Relaxed structures: La3Ni3Ge2

Films of La3Ni3Ge2 were cut with (001), (010) or (110) faces. Each has the bulk's composition, and bare surfaces. Indices refer to the conventional cell of the ordered crystal (Cmcm). The in-plane lattice was held at the bulk's, and all atoms relaxed.

La3Ni3Ge2 (Cmcm), relaxed in PBEsol:
{"group": "Cmcm", "cell": {"a": 4.185, "b": 10.275, "c": 15.832}, "sites": [["Ge", "8f", 0, 0.3522, 0.1205], ["La", "4c", 0, 0.04, 0.75], ["La", "8f", 0, 0.3577, 0.5801], ["Ni", "4c", 0, 0.2395, 0.25], ["Ni", "8f", 0, 0.0717, 0.5602]]}

La3Ni3Ge2 (Cmcm), relaxed in r2SCAN+rVV10:
{"group": "Cmcm", "cell": {"a": 4.218, "b": 10.277, "c": 16.112}, "sites": [["Ge", "8f", 0, 0.3553, 0.1215], ["La", "4c", 0, 0.0366, 0.75], ["La", "8f", 0, 0.3553, 0.5786], ["Ni", "4c", 0, 0.2449, 0.25], ["Ni", "8f", 0, 0.0699, 0.5602]]}

The (001) surface of La3Ni3Ge2 (Cmcm), 7.9 Å film, relaxed in r2SCAN:
8
Lattice="4.2341 0 0 -2.117 5.1539 0 0 0 19.0097" pbc="T T F"
Ni 0 0.763 6.735
La 0 3.655 6.935
Ge 2.117 1.52 7.334
La 0 0.467 9.505
Ni 2.117 2.655 9.505
Ge 2.117 1.52 11.675
La 0 3.655 12.075
Ni 0 0.763 12.274

The (001) surface of La3Ni3Ge2 (Cmcm), 7.9 Å film, relaxed in PBEsol:
8
Lattice="4.1853 0 0 -2.0926 5.1373 0 0 0 19.0097" pbc="T T F"
Ni 0 0.732 6.763
La 0 3.646 7.054
Ge 2.093 1.521 7.362
La 0 0.473 9.505
Ni 2.093 2.681 9.505
Ge 2.093 1.521 11.648
La 0 3.646 11.956
Ni 0 0.732 12.247

The (001) surface of La3Ni3Ge2 (Cmcm), 7.9 Å film, relaxed in r2SCAN+rVV10:
8
Lattice="4.2183 0 0 -2.1091 5.1382 0 0 0 19.0097" pbc="T T F"
Ni 0 0.759 6.738
La 0 3.646 6.945
Ge 2.109 1.515 7.352
La 0 0.452 9.505
Ni 2.109 2.659 9.505
Ge 2.109 1.515 11.658
La 0 3.646 12.065
Ni 0 0.759 12.272

The (010) surface of La3Ni3Ge2 (Cmcm), 10.3 Å film, relaxed in r2SCAN:
32
Lattice="16.2675 0 0 0 4.2341 0 0 0 22.4536" pbc="T T F"
La 4.067 0 7.069
La 9.318 2.117 7.081
La 15.083 2.117 7.081
Ge 1.834 2.117 7.707
Ge 6.299 2.117 7.707
Ni 0.508 0 7.818
Ni 7.626 0 7.818
Ni 12.201 0 8.404
Ni 4.067 2.117 8.9
Ge 9.769 0 9.166
Ge 14.632 0 9.166
La 12.201 2.117 10.062
La 1.557 0 10.178
La 6.577 0 10.178
Ni 8.964 2.117 10.228
Ni 15.437 2.117 10.228
Ni 0.83 2.117 12.225
Ni 7.303 2.117 12.225
La 9.691 0 12.275
La 14.711 0 12.275
La 4.067 2.117 12.391
Ge 1.635 0 13.287
Ge 6.498 0 13.287
Ni 12.201 2.117 13.554
Ni 4.067 0 14.049
Ni 8.642 0 14.636
Ni 15.759 0 14.636
Ge 9.968 2.117 14.747
Ge 14.433 2.117 14.747
La 12.201 0 15.385
La 1.185 2.117 15.372
La 6.949 2.117 15.372

The (010) surface of La3Ni3Ge2 (Cmcm), 10.3 Å film, relaxed in PBEsol:
32
Lattice="15.8316 0 0 0 4.1853 0 0 0 22.4536" pbc="T T F"
La 3.958 0 7.146
La 9.218 2.093 7.112
La 14.529 2.093 7.112
Ge 1.736 2.093 7.75
Ge 6.18 2.093 7.75
Ni 0.45 0 7.853
Ni 7.466 0 7.853
Ni 11.874 0 8.333
Ni 3.958 2.093 8.994
Ge 9.529 0 9.193
Ge 14.219 0 9.193
La 11.874 2.093 10.098
La 1.547 0 10.2
La 6.369 0 10.2
Ni 8.69 2.093 10.186
Ni 15.057 2.093 10.186
La 9.463 0 12.254
La 14.285 0 12.254
Ni 0.774 2.093 12.267
Ni 7.142 2.093 12.267
La 3.958 2.093 12.356
Ge 1.613 0 13.261
Ge 6.303 0 13.261
Ni 11.874 2.093 13.459
Ni 3.958 0 14.121
Ni 8.366 0 14.6
Ni 15.382 0 14.6
Ge 9.652 2.093 14.704
Ge 14.095 2.093 14.704
La 11.874 0 15.307
La 1.303 2.093 15.342
La 6.613 2.093 15.342

The (010) surface of La3Ni3Ge2 (Cmcm), 10.3 Å film, relaxed in r2SCAN+rVV10:
32
Lattice="16.112 0 0 0 4.2183 0 0 0 22.4536" pbc="T T F"
La 4.028 0 7.085
La 9.276 2.109 7.081
La 14.892 2.109 7.081
Ge 1.801 2.109 7.727
Ge 6.255 2.109 7.727
Ni 0.488 0 7.839
Ni 7.568 0 7.839
Ni 12.084 0 8.398
Ni 4.028 2.109 8.935
Ge 9.682 0 9.172
Ge 14.486 0 9.172
La 12.084 2.109 10.087
La 1.558 0 10.19
La 6.498 0 10.19
Ni 8.868 2.109 10.215
Ni 15.3 2.109 10.215
Ni 0.812 2.109 12.238
Ni 7.244 2.109 12.238
La 9.614 0 12.264
La 14.554 0 12.264
La 4.028 2.109 12.366
Ge 1.626 0 13.282
Ge 6.43 0 13.282
Ni 12.084 2.109 13.518
Ni 4.028 0 14.055
Ni 8.544 0 14.615
Ni 15.624 0 14.615
Ge 9.857 2.109 14.726
Ge 14.311 2.109 14.726
La 12.084 0 15.368
La 1.22 2.109 15.373
La 6.836 2.109 15.373

The (110) surface of La3Ni3Ge2 (Cmcm), 7.8 Å film, relaxed in r2SCAN:
32
Lattice="16.2675 0 0 0 5.5718 0 0 0 19.649" pbc="T T F"
La 9.409 4.958 6.843
La 14.992 4.958 6.843
Ge 2.802 5.01 7.091
Ge 5.332 5.01 7.091
La 4.067 2.162 7.659
Ni 1.04 0.88 7.95
Ni 7.094 0.88 7.95
La 12.201 1.984 7.851
Ni 9.112 2.227 7.938
Ni 15.289 2.227 7.938
Ni 12.201 4.869 7.994
La 1.116 3.721 9.264
La 7.018 3.721 9.264
Ni 4.067 5.2 9.278
Ge 10.314 3.821 9.482
Ge 14.087 3.821 9.482
Ge 2.18 0.936 10.167
Ge 5.953 0.936 10.167
La 9.249 1.035 10.385
La 15.152 1.035 10.385
Ni 12.201 5.129 10.371
Ni 0.978 2.53 11.711
Ni 7.156 2.53 11.711
Ni 9.174 3.877 11.699
Ni 15.227 3.877 11.699
Ni 4.067 5.459 11.655
La 4.067 2.773 11.798
La 12.201 2.595 11.99
Ge 10.936 5.319 12.558
Ge 13.465 5.319 12.558
La 1.275 5.371 12.806
La 6.858 5.371 12.806

The (110) surface of La3Ni3Ge2 (Cmcm), 7.8 Å film, relaxed in PBEsol:
32
Lattice="15.8316 0 0 0 5.5472 0 0 0 19.649" pbc="T T F"
La 9.022 4.927 6.871
La 14.726 4.927 6.871
Ge 2.692 4.9 7.053
Ge 5.224 4.9 7.053
La 3.958 2.063 7.701
La 11.874 1.979 7.788
Ni 8.841 2.249 7.915
Ni 14.906 2.249 7.915
Ni 1.065 0.874 7.972
Ni 6.851 0.874 7.972
Ni 11.874 4.843 8.043
Ni 3.958 5.091 9.225
La 1.132 3.703 9.335
La 6.784 3.703 9.335
Ge 10.05 3.816 9.451
Ge 13.697 3.816 9.451
Ge 2.135 0.92 10.198
Ge 5.781 0.92 10.198
La 9.048 1.032 10.314
La 14.699 1.032 10.314
Ni 11.874 5.192 10.424
Ni 3.958 5.44 11.606
Ni 0.926 2.486 11.734
Ni 6.99 2.486 11.734
Ni 8.981 3.862 11.677
Ni 14.767 3.862 11.677
La 11.874 2.673 11.948
La 3.958 2.757 11.861
Ge 10.607 5.383 12.596
Ge 13.14 5.383 12.596
La 1.106 5.356 12.778
La 6.81 5.356 12.778

The (110) surface of La3Ni3Ge2 (Cmcm), 7.8 Å film, relaxed in r2SCAN+rVV10:
32
Lattice="16.112 0 0 0 5.5542 0 0 0 19.649" pbc="T T F"
La 9.221 4.922 6.827
La 14.947 4.922 6.827
Ge 2.763 4.953 7.067
Ge 5.293 4.953 7.067
La 4.028 2.116 7.675
La 12.084 1.957 7.789
Ni 8.995 2.221 7.921
Ni 15.173 2.221 7.921
Ni 1.076 0.877 7.975
Ni 6.98 0.877 7.975
Ni 12.084 4.845 8.012
La 1.138 3.712 9.312
La 6.918 3.712 9.312
Ni 4.028 5.16 9.252
Ge 10.219 3.812 9.434
Ge 13.949 3.812 9.434
Ge 2.163 0.93 10.215
Ge 5.893 0.93 10.215
La 9.194 1.03 10.337
La 14.974 1.03 10.337
Ni 12.084 5.136 10.397
Ni 4.028 5.451 11.637
Ni 0.939 2.521 11.728
Ni 7.117 2.521 11.728
Ni 9.132 3.865 11.674
Ni 15.036 3.865 11.674
La 4.028 2.785 11.86
La 12.084 2.625 11.974
Ge 10.819 5.343 12.582
Ge 13.349 5.343 12.582
La 1.165 5.374 12.822
La 6.891 5.374 12.822
